Relaxed structures: C16H10O4S10

Hydrostatic pressure was applied to C16H10O4S10. The atoms and the lattice relaxed at each pressure.

C16H10O4S10 (P-1), relaxed in r2SCAN+D3(BJ) (our DFT code):
{"group": "P-1", "cell": {"a": 8.068, "b": 9.288, "c": 14.672, "alpha": 76.47, "beta": 84.57, "gamma": 84.88}, "sites": [["C", "2i", 0.0048, 0.6029, 0.1791], ["C", "2i", 0.0552, 0.1896, 0.4029], ["C", "2i", 0.1047, 0.3888, 0.0963], ["C", "2i", 0.1148, 0.4949, 0.7969], ["C", "2i", 0.1379, 0.2392, 0.6873], ["C", "2i", 0.1863, 0.3938, 0.6403], ["C", "2i", 0.1882, 0.3045, 0.0408], ["C", "2i", 0.2031, 0.1712, 0.3397], ["C", "2i", 0.2162, 0.8854, 0.5483], ["C", "2i", 0.2798, 0.1078, 0.9465], ["C", "2i", 0.2944, 0.6148, 0.3992], ["C", "2i", 0.3323, 0.2588, 0.3266], ["C", "2i", 0.35, 0.3682, 0.3851], ["C", "2i", 0.3997, 0.2048, 0.9258], ["C", "2i", 0.4122, 0.0795, 0.2179], ["C", "2i", 0.499, 0.9984, 0.1614], ["H", "2i", 0.0766, 0.1931, 0.6382], ["H", "2i", 0.0798, 0.4678, 0.6145], ["H", "2i", 0.1923, 0.6043, 0.454], ["H", "2i", 0.1979, 0.8879, 0.4754], ["H", "2i", 0.2473, 0.1667, 0.7099], ["H", "2i", 0.2783, 0.3878, 0.5817], ["H", "2i", 0.2785, 0.7796, 0.5809], ["H", "2i", 0.2785, 0.7195, 0.3483], ["H", "2i", 0.2874, 0.9769, 0.5531], ["H", "2i", 0.4132, 0.6035, 0.4303], ["O", "2i", 0.037, 0.2808, 0.4513], ["O", "2i", 0.0579, 0.9064, 0.5996], ["O", "2i", 0.2868, 0.502, 0.3467], ["O", "2i", 0.4201, 0.3323, 0.4572], ["S", "2i", 0.0128, 0.771, 0.2104], ["S", "2i", 0.0789, 0.6614, 0.8344], ["S", "2i", 0.1192, 0.1346, 0.03], ["S", "2i", 0.1817, 0.5522, 0.1112], ["S", "2i", 0.212, 0.0393, 0.2711], ["S", "2i", 0.2872, 0.4781, 0.7185], ["S", "2i", 0.3084, 0.9511, 0.8995], ["S", "2i", 0.3837, 0.351, 0.982], ["S", "2i", 0.4257, 0.8339, 0.1453], ["S", "2i", 0.4897, 0.2366, 0.2422]]}

C16H10O4S10 (P-1), relaxed in rVV10 (our DFT code):
{"group": "P-1", "cell": {"a": 8.038, "b": 9.268, "c": 14.707, "alpha": 76.12, "beta": 84.71, "gamma": 85.63}, "sites": [["C", "2i", 0.0043, 0.6049, 0.1785], ["C", "2i", 0.049, 0.1886, 0.4036], ["C", "2i", 0.1045, 0.3887, 0.0962], ["C", "2i", 0.1161, 0.4952, 0.7965], ["C", "2i", 0.1382, 0.2377, 0.6861], ["C", "2i", 0.1879, 0.3942, 0.6388], ["C", "2i", 0.1881, 0.3043, 0.0409], ["C", "2i", 0.1986, 0.1715, 0.3407], ["C", "2i", 0.2281, 0.8899, 0.549], ["C", "2i", 0.2801, 0.1062, 0.9467], ["C", "2i", 0.2933, 0.62, 0.4002], ["C", "2i", 0.3297, 0.2606, 0.3272], ["C", "2i", 0.3488, 0.3701, 0.3858], ["C", "2i", 0.4, 0.2063, 0.9245], ["C", "2i", 0.4102, 0.0794, 0.2188], ["C", "2i", 0.4975, 0.9981, 0.1627], ["H", "2i", 0.0743, 0.1916, 0.6372], ["H", "2i", 0.081, 0.4686, 0.6127], ["H", "2i", 0.1874, 0.6106, 0.4534], ["H", "2i", 0.212, 0.8932, 0.4753], ["H", "2i", 0.2483, 0.1644, 0.7082], ["H", "2i", 0.2811, 0.3894, 0.5801], ["H", "2i", 0.282, 0.7257, 0.3482], ["H", "2i", 0.2893, 0.783, 0.5824], ["H", "2i", 0.2996, 0.9827, 0.5548], ["H", "2i", 0.4115, 0.6072, 0.4335], ["O", "2i", 0.0299, 0.2803, 0.4524], ["O", "2i", 0.066, 0.91, 0.5994], ["O", "2i", 0.2854, 0.5058, 0.3471], ["O", "2i", 0.4198, 0.3332, 0.4587], ["S", "2i", 0.0117, 0.776, 0.209], ["S", "2i", 0.0806, 0.6642, 0.8329], ["S", "2i", 0.1191, 0.1301, 0.032], ["S", "2i", 0.1824, 0.5565, 0.1091], ["S", "2i", 0.2069, 0.0375, 0.2725], ["S", "2i", 0.2906, 0.4798, 0.7177], ["S", "2i", 0.3087, 0.9473, 0.9004], ["S", "2i", 0.3851, 0.3545, 0.9803], ["S", "2i", 0.4245, 0.829, 0.1483], ["S", "2i", 0.4889, 0.24, 0.242]]}

C16H10O4S10 (P-1), relaxed in r2SCAN+D3(BJ)-ATM (our DFT code):
{"group": "P-1", "cell": {"a": 8.109, "b": 9.322, "c": 14.712, "alpha": 76.72, "beta": 84.42, "gamma": 84.72}, "sites": [["C", "2i", 0.0049, 0.6025, 0.179], ["C", "2i", 0.0564, 0.1902, 0.4028], ["C", "2i", 0.105, 0.3885, 0.0964], ["C", "2i", 0.1143, 0.4945, 0.7972], ["C", "2i", 0.1373, 0.2397, 0.6873], ["C", "2i", 0.1859, 0.3934, 0.6409], ["C", "2i", 0.1884, 0.3043, 0.0408], ["C", "2i", 0.2039, 0.1714, 0.3397], ["C", "2i", 0.2137, 0.8841, 0.5486], ["C", "2i", 0.2803, 0.1081, 0.9465], ["C", "2i", 0.2944, 0.6138, 0.3991], ["C", "2i", 0.3322, 0.2586, 0.3266], ["C", "2i", 0.3498, 0.368, 0.3849], ["C", "2i", 0.3995, 0.2044, 0.926], ["C", "2i", 0.4124, 0.0796, 0.2179], ["C", "2i", 0.4991, 0.9985, 0.1614], ["H", "2i", 0.0761, 0.1943, 0.6382], ["H", "2i", 0.08, 0.4674, 0.6154], ["H", "2i", 0.193, 0.6037, 0.4539], ["H", "2i", 0.1958, 0.887, 0.4758], ["H", "2i", 0.2461, 0.1671, 0.7095], ["H", "2i", 0.2755, 0.7785, 0.5806], ["H", "2i", 0.2775, 0.3871, 0.5824], ["H", "2i", 0.2784, 0.7179, 0.3485], ["H", "2i", 0.2847, 0.9748, 0.5538], ["H", "2i", 0.4129, 0.6027, 0.4298], ["O", "2i", 0.0379, 0.2813, 0.451], ["O", "2i", 0.0559, 0.9054, 0.5998], ["O", "2i", 0.287, 0.5012, 0.3467], ["O", "2i", 0.4196, 0.3326, 0.4567], ["S", "2i", 0.0124, 0.7702, 0.2104], ["S", "2i", 0.0777, 0.6609, 0.8344], ["S", "2i", 0.12, 0.1352, 0.0297], ["S", "2i", 0.1816, 0.5511, 0.1116], ["S", "2i", 0.2132, 0.0397, 0.2711], ["S", "2i", 0.2863, 0.4769, 0.7191], ["S", "2i", 0.3091, 0.9518, 0.8993], ["S", "2i", 0.383, 0.3503, 0.9822], ["S", "2i", 0.4263, 0.8347, 0.145], ["S", "2i", 0.4891, 0.236, 0.2423]]}

C16H10O4S10 (P-1), relaxed in HSE06+D3(BJ) (our DFT code):
{"group": "P-1", "cell": {"a": 8.104, "b": 9.218, "c": 14.685, "alpha": 76.17, "beta": 84.1, "gamma": 84.84}, "sites": [["C", "2i", 0.0053, 0.6051, 0.1769], ["C", "2i", 0.0523, 0.1909, 0.4008], ["C", "2i", 0.1054, 0.3911, 0.094], ["C", "2i", 0.114, 0.4924, 0.7997], ["C", "2i", 0.1403, 0.2359, 0.6914], ["C", "2i", 0.1896, 0.3058, 0.0396], ["C", "2i", 0.1907, 0.3911, 0.6444], ["C", "2i", 0.2017, 0.1733, 0.3378], ["C", "2i", 0.2176, 0.8857, 0.553], ["C", "2i", 0.2819, 0.1069, 0.947], ["C", "2i", 0.2944, 0.6169, 0.3984], ["C", "2i", 0.3299, 0.2607, 0.3255], ["C", "2i", 0.3477, 0.3695, 0.3844], ["C", "2i", 0.4015, 0.2036, 0.9263], ["C", "2i", 0.4112, 0.0819, 0.2165], ["C", "2i", 0.498, 0.0002, 0.1607], ["H", "2i", 0.082, 0.1895, 0.6418], ["H", "2i", 0.0861, 0.4659, 0.6173], ["H", "2i", 0.1916, 0.608, 0.4528], ["H", "2i", 0.2028, 0.8905, 0.4795], ["H", "2i", 0.248, 0.1624, 0.7151], ["H", "2i", 0.2802, 0.779, 0.5848], ["H", "2i", 0.2812, 0.723, 0.3474], ["H", "2i", 0.2839, 0.3845, 0.5863], ["H", "2i", 0.2874, 0.9777, 0.5591], ["H", "2i", 0.4118, 0.6049, 0.4301], ["O", "2i", 0.0333, 0.2809, 0.4495], ["O", "2i", 0.0594, 0.904, 0.6032], ["O", "2i", 0.287, 0.5045, 0.3466], ["O", "2i", 0.4161, 0.3317, 0.4562], ["S", "2i", 0.0132, 0.7738, 0.2085], ["S", "2i", 0.0802, 0.658, 0.8388], ["S", "2i", 0.1201, 0.1357, 0.0292], ["S", "2i", 0.181, 0.5555, 0.1083], ["S", "2i", 0.2114, 0.042, 0.269], ["S", "2i", 0.2877, 0.4754, 0.7224], ["S", "2i", 0.3095, 0.9499, 0.8999], ["S", "2i", 0.3841, 0.3525, 0.9805], ["S", "2i", 0.4247, 0.8352, 0.145], ["S", "2i", 0.4878, 0.2393, 0.2408]]}

C16H10O4S10 (P-1), relaxed in rev-vdW-DF2 (CP2K):
{"group": "P-1", "cell": {"a": 8.093, "b": 9.285, "c": 14.702, "alpha": 75.87, "beta": 84.68, "gamma": 85.28}, "sites": [["C", "2i", 0.0028, 0.608, 0.1752], ["C", "2i", 0.0524, 0.1891, 0.4014], ["C", "2i", 0.1048, 0.3901, 0.0954], ["C", "2i", 0.1176, 0.4912, 0.8003], ["C", "2i", 0.1366, 0.2376, 0.6875], ["C", "2i", 0.1866, 0.3944, 0.6422], ["C", "2i", 0.1889, 0.3047, 0.0406], ["C", "2i", 0.2009, 0.1721, 0.3386], ["C", "2i", 0.2235, 0.8869, 0.5517], ["C", "2i", 0.2808, 0.1058, 0.9476], ["C", "2i", 0.2925, 0.619, 0.3986], ["C", "2i", 0.3308, 0.2612, 0.3251], ["C", "2i", 0.3485, 0.3697, 0.3839], ["C", "2i", 0.4002, 0.2051, 0.9252], ["C", "2i", 0.409, 0.0837, 0.215], ["C", "2i", 0.4967, 0.0011, 0.1597], ["H", "2i", 0.0701, 0.1957, 0.6377], ["H", "2i", 0.0797, 0.4714, 0.6181], ["H", "2i", 0.1874, 0.6069, 0.4525], ["H", "2i", 0.2064, 0.891, 0.4778], ["H", "2i", 0.2467, 0.1621, 0.7076], ["H", "2i", 0.2775, 0.391, 0.582], ["H", "2i", 0.2792, 0.7259, 0.347], ["H", "2i", 0.2834, 0.7788, 0.5856], ["H", "2i", 0.2957, 0.9791, 0.5575], ["H", "2i", 0.4109, 0.6062, 0.4316], ["O", "2i", 0.0327, 0.2804, 0.451], ["O", "2i", 0.0625, 0.9087, 0.6024], ["O", "2i", 0.286, 0.5065, 0.3442], ["O", "2i", 0.4185, 0.3326, 0.4578], ["S", "2i", 0.0077, 0.7794, 0.2051], ["S", "2i", 0.079, 0.6626, 0.8335], ["S", "2i", 0.1208, 0.13, 0.0332], ["S", "2i", 0.1825, 0.5571, 0.1083], ["S", "2i", 0.2065, 0.042, 0.268], ["S", "2i", 0.2926, 0.4724, 0.7231], ["S", "2i", 0.3101, 0.9453, 0.903], ["S", "2i", 0.386, 0.3531, 0.9812], ["S", "2i", 0.4239, 0.832, 0.1465], ["S", "2i", 0.4863, 0.2446, 0.2373]]}

C16H10O4S10 (P-1), at 1 GPa, relaxed in r2SCAN+D3(BJ) (our DFT code):
{"group": "P-1", "cell": {"a": 7.851, "b": 9.119, "c": 14.413, "alpha": 75.04, "beta": 85.39, "gamma": 85.56}, "sites": [["C", "2i", 0.0043, 0.604, 0.1797], ["C", "2i", 0.0447, 0.1854, 0.4038], ["C", "2i", 0.1023, 0.3896, 0.0956], ["C", "2i", 0.1175, 0.4979, 0.7945], ["C", "2i", 0.1416, 0.2376, 0.6868], ["C", "2i", 0.1869, 0.3049, 0.0402], ["C", "2i", 0.188, 0.3971, 0.6363], ["C", "2i", 0.195, 0.1698, 0.3396], ["C", "2i", 0.2338, 0.8938, 0.5475], ["C", "2i", 0.2786, 0.1062, 0.9467], ["C", "2i", 0.2957, 0.6187, 0.4007], ["C", "2i", 0.3273, 0.2606, 0.3257], ["C", "2i", 0.3469, 0.3686, 0.3858], ["C", "2i", 0.4003, 0.2078, 0.924], ["C", "2i", 0.4078, 0.0793, 0.2179], ["C", "2i", 0.4967, 0.9975, 0.162], ["H", "2i", 0.0775, 0.4704, 0.6088], ["H", "2i", 0.0803, 0.1881, 0.6376], ["H", "2i", 0.186, 0.6131, 0.4524], ["H", "2i", 0.2149, 0.896, 0.4732], ["H", "2i", 0.2549, 0.1661, 0.7118], ["H", "2i", 0.2814, 0.3927, 0.5769], ["H", "2i", 0.2917, 0.7273, 0.3478], ["H", "2i", 0.2971, 0.7858, 0.5825], ["H", "2i", 0.3068, 0.9883, 0.5512], ["H", "2i", 0.4137, 0.5991, 0.4377], ["O", "2i", 0.0279, 0.2764, 0.4531], ["O", "2i", 0.0716, 0.9131, 0.5986], ["O", "2i", 0.284, 0.5067, 0.3469], ["O", "2i", 0.4186, 0.3271, 0.4603], ["S", "2i", 0.0139, 0.7745, 0.211], ["S", "2i", 0.0856, 0.6639, 0.8345], ["S", "2i", 0.1163, 0.1302, 0.0315], ["S", "2i", 0.1808, 0.5583, 0.1076], ["S", "2i", 0.2028, 0.0364, 0.2713], ["S", "2i", 0.2913, 0.4863, 0.7138], ["S", "2i", 0.3073, 0.9471, 0.9006], ["S", "2i", 0.3856, 0.3559, 0.9796], ["S", "2i", 0.4231, 0.8272, 0.1488], ["S", "2i", 0.4873, 0.2409, 0.2403]]}

C16H10O4S10 (P-1), at 1 GPa, relaxed in rVV10 (our DFT code):
{"group": "P-1", "cell": {"a": 7.848, "b": 9.128, "c": 14.493, "alpha": 74.79, "beta": 85.37, "gamma": 86.14}, "sites": [["C", "2i", 0.0041, 0.605, 0.1793], ["C", "2i", 0.0387, 0.1842, 0.4046], ["C", "2i", 0.1024, 0.3891, 0.0956], ["C", "2i", 0.1182, 0.4987, 0.7941], ["C", "2i", 0.1422, 0.2368, 0.686], ["C", "2i", 0.1868, 0.3044, 0.0404], ["C", "2i", 0.1893, 0.3976, 0.6353], ["C", "2i", 0.1901, 0.1695, 0.3406], ["C", "2i", 0.2447, 0.8976, 0.5473], ["C", "2i", 0.2789, 0.1054, 0.9465], ["C", "2i", 0.2944, 0.6224, 0.4013], ["C", "2i", 0.324, 0.2614, 0.3263], ["C", "2i", 0.3446, 0.3694, 0.3864], ["C", "2i", 0.4002, 0.2095, 0.9225], ["C", "2i", 0.4058, 0.0783, 0.2191], ["C", "2i", 0.4949, 0.9964, 0.1636], ["H", "2i", 0.0786, 0.471, 0.6076], ["H", "2i", 0.0792, 0.1868, 0.6371], ["H", "2i", 0.1831, 0.6164, 0.4526], ["H", "2i", 0.2265, 0.9002, 0.4727], ["H", "2i", 0.2561, 0.1651, 0.7106], ["H", "2i", 0.2841, 0.394, 0.5761], ["H", "2i", 0.2916, 0.7317, 0.3478], ["H", "2i", 0.3075, 0.789, 0.5828], ["H", "2i", 0.3179, 0.9935, 0.5513], ["H", "2i", 0.4128, 0.603, 0.4385], ["O", "2i", 0.0212, 0.2755, 0.4541], ["O", "2i", 0.0797, 0.9162, 0.5983], ["O", "2i", 0.282, 0.5092, 0.347], ["O", "2i", 0.4168, 0.3274, 0.4614], ["S", "2i", 0.013, 0.7779, 0.2095], ["S", "2i", 0.0865, 0.6669, 0.8328], ["S", "2i", 0.1164, 0.1263, 0.0332], ["S", "2i", 0.1819, 0.5612, 0.106], ["S", "2i", 0.1981, 0.0341, 0.2729], ["S", "2i", 0.2939, 0.4879, 0.7132], ["S", "2i", 0.3083, 0.9444, 0.9011], ["S", "2i", 0.3868, 0.3586, 0.9784], ["S", "2i", 0.422, 0.8223, 0.1516], ["S", "2i", 0.4856, 0.2432, 0.24]]}

C16H10O4S10 (P-1), at 1 GPa, relaxed in rev-vdW-DF2 (CP2K):
{"group": "P-1", "cell": {"a": 7.88, "b": 9.133, "c": 14.46, "alpha": 74.4, "beta": 85.44, "gamma": 85.87}, "sites": [["C", "2i", 0.0031, 0.6073, 0.1768], ["C", "2i", 0.042, 0.1837, 0.4033], ["C", "2i", 0.1022, 0.3904, 0.0946], ["C", "2i", 0.1194, 0.4959, 0.7969], ["C", "2i", 0.1416, 0.2362, 0.6876], ["C", "2i", 0.1872, 0.305, 0.0398], ["C", "2i", 0.1885, 0.3976, 0.6378], ["C", "2i", 0.1925, 0.1692, 0.3393], ["C", "2i", 0.2414, 0.8948, 0.5498], ["C", "2i", 0.279, 0.1048, 0.9472], ["C", "2i", 0.2953, 0.6215, 0.3998], ["C", "2i", 0.3256, 0.2612, 0.3249], ["C", "2i", 0.3452, 0.3684, 0.3851], ["C", "2i", 0.4004, 0.2084, 0.9231], ["C", "2i", 0.4046, 0.0822, 0.2157], ["C", "2i", 0.4942, 0.9995, 0.1606], ["H", "2i", 0.0774, 0.4732, 0.6114], ["H", "2i", 0.0775, 0.1886, 0.6377], ["H", "2i", 0.1837, 0.6139, 0.4512], ["H", "2i", 0.2234, 0.896, 0.475], ["H", "2i", 0.2557, 0.1629, 0.7118], ["H", "2i", 0.2815, 0.3949, 0.5774], ["H", "2i", 0.2924, 0.7321, 0.3462], ["H", "2i", 0.3023, 0.7851, 0.5873], ["H", "2i", 0.3154, 0.9906, 0.5531], ["H", "2i", 0.4136, 0.6007, 0.4376], ["O", "2i", 0.0244, 0.2753, 0.4534], ["O", "2i", 0.0764, 0.9166, 0.5998], ["O", "2i", 0.284, 0.5097, 0.3444], ["O", "2i", 0.4161, 0.3255, 0.4615], ["S", "2i", 0.0108, 0.7807, 0.2065], ["S", "2i", 0.0855, 0.666, 0.8333], ["S", "2i", 0.1172, 0.1262, 0.0341], ["S", "2i", 0.1815, 0.5623, 0.1046], ["S", "2i", 0.1976, 0.0376, 0.2691], ["S", "2i", 0.2962, 0.4822, 0.7173], ["S", "2i", 0.3093, 0.942, 0.9036], ["S", "2i", 0.3876, 0.3578, 0.9786], ["S", "2i", 0.4212, 0.8251, 0.1501], ["S", "2i", 0.4839, 0.2473, 0.2359]]}

C16H10O4S10 (P-1), at 2 GPa, relaxed in rVV10 (VASP):
{"group": "P-1", "cell": {"a": 7.699, "b": 9.016, "c": 14.297, "alpha": 73.71, "beta": 85.91, "gamma": 86.59}, "sites": [["C", "2i", 0.0038, 0.6045, 0.1805], ["C", "2i", 0.0294, 0.181, 0.4049], ["C", "2i", 0.1004, 0.3896, 0.095], ["C", "2i", 0.1208, 0.5018, 0.7925], ["C", "2i", 0.145, 0.2379, 0.6848], ["C", "2i", 0.1822, 0.1691, 0.3398], ["C", "2i", 0.1863, 0.3047, 0.0399], ["C", "2i", 0.1916, 0.4022, 0.6324], ["C", "2i", 0.2593, 0.9061, 0.5463], ["C", "2i", 0.2788, 0.1043, 0.9467], ["C", "2i", 0.2972, 0.6257, 0.402], ["C", "2i", 0.319, 0.2627, 0.3253], ["C", "2i", 0.3408, 0.369, 0.3869], ["C", "2i", 0.4017, 0.0771, 0.2196], ["C", "2i", 0.4024, 0.211, 0.9221], ["C", "2i", 0.4926, 0.9948, 0.1643], ["H", "2i", 0.0783, 0.476, 0.6036], ["H", "2i", 0.0815, 0.1872, 0.6351], ["H", "2i", 0.1813, 0.6249, 0.451], ["H", "2i", 0.2401, 0.9085, 0.4707], ["H", "2i", 0.2613, 0.1657, 0.7107], ["H", "2i", 0.2877, 0.4002, 0.5726], ["H", "2i", 0.3042, 0.7371, 0.3469], ["H", "2i", 0.3247, 0.7966, 0.5832], ["H", "2i", 0.3322, 0.0051, 0.5493], ["H", "2i", 0.4146, 0.5994, 0.4431], ["O", "2i", 0.0132, 0.2716, 0.4561], ["O", "2i", 0.0914, 0.9213, 0.5981], ["O", "2i", 0.2795, 0.5126, 0.3471], ["O", "2i", 0.414, 0.3218, 0.4641], ["S", "2i", 0.0127, 0.7786, 0.2105], ["S", "2i", 0.0932, 0.6679, 0.8344], ["S", "2i", 0.1137, 0.1245, 0.0333], ["S", "2i", 0.1814, 0.5643, 0.1044], ["S", "2i", 0.19, 0.0323, 0.273], ["S", "2i", 0.2977, 0.494, 0.7105], ["S", "2i", 0.3076, 0.9431, 0.9009], ["S", "2i", 0.3894, 0.3611, 0.9774], ["S", "2i", 0.4189, 0.8182, 0.1532], ["S", "2i", 0.4836, 0.2445, 0.2392]]}

C16H10O4S10 (P-1), at 2 GPa, relaxed in HSE06+D3(BJ) (our DFT code):
{"group": "P-1", "cell": {"a": 7.709, "b": 8.955, "c": 14.224, "alpha": 73.86, "beta": 85.6, "gamma": 86.17}, "sites": [["C", "2i", 0.0033, 0.6055, 0.1787], ["C", "2i", 0.0332, 0.1828, 0.4034], ["C", "2i", 0.1012, 0.3912, 0.0937], ["C", "2i", 0.1206, 0.499, 0.7955], ["C", "2i", 0.1469, 0.236, 0.6889], ["C", "2i", 0.1861, 0.1704, 0.338], ["C", "2i", 0.1874, 0.3058, 0.0393], ["C", "2i", 0.1945, 0.3993, 0.6369], ["C", "2i", 0.249, 0.9016, 0.5484], ["C", "2i", 0.2797, 0.1048, 0.9469], ["C", "2i", 0.2962, 0.6227, 0.4008], ["C", "2i", 0.3206, 0.2631, 0.3241], ["C", "2i", 0.3417, 0.3697, 0.3859], ["C", "2i", 0.4027, 0.0802, 0.217], ["C", "2i", 0.4036, 0.2089, 0.9236], ["C", "2i", 0.4929, 0.9976, 0.162], ["H", "2i", 0.0825, 0.4734, 0.6078], ["H", "2i", 0.0865, 0.1853, 0.6388], ["H", "2i", 0.1814, 0.6222, 0.4502], ["H", "2i", 0.2303, 0.9041, 0.473], ["H", "2i", 0.2614, 0.1635, 0.7158], ["H", "2i", 0.29, 0.3963, 0.5771], ["H", "2i", 0.3022, 0.7344, 0.3464], ["H", "2i", 0.3159, 0.7926, 0.5845], ["H", "2i", 0.3214, 0.0002, 0.551], ["H", "2i", 0.4125, 0.5975, 0.4418], ["O", "2i", 0.0175, 0.2724, 0.4537], ["O", "2i", 0.085, 0.9164, 0.5998], ["O", "2i", 0.2807, 0.5113, 0.3471], ["O", "2i", 0.4129, 0.3232, 0.4619], ["S", "2i", 0.0133, 0.7779, 0.2097], ["S", "2i", 0.0925, 0.6638, 0.838], ["S", "2i", 0.1142, 0.1282, 0.0319], ["S", "2i", 0.1805, 0.5638, 0.1044], ["S", "2i", 0.1936, 0.036, 0.27], ["S", "2i", 0.2974, 0.4898, 0.7145], ["S", "2i", 0.3073, 0.9443, 0.9007], ["S", "2i", 0.3891, 0.3595, 0.9781], ["S", "2i", 0.4181, 0.8239, 0.1501], ["S", "2i", 0.4837, 0.2453, 0.2379]]}
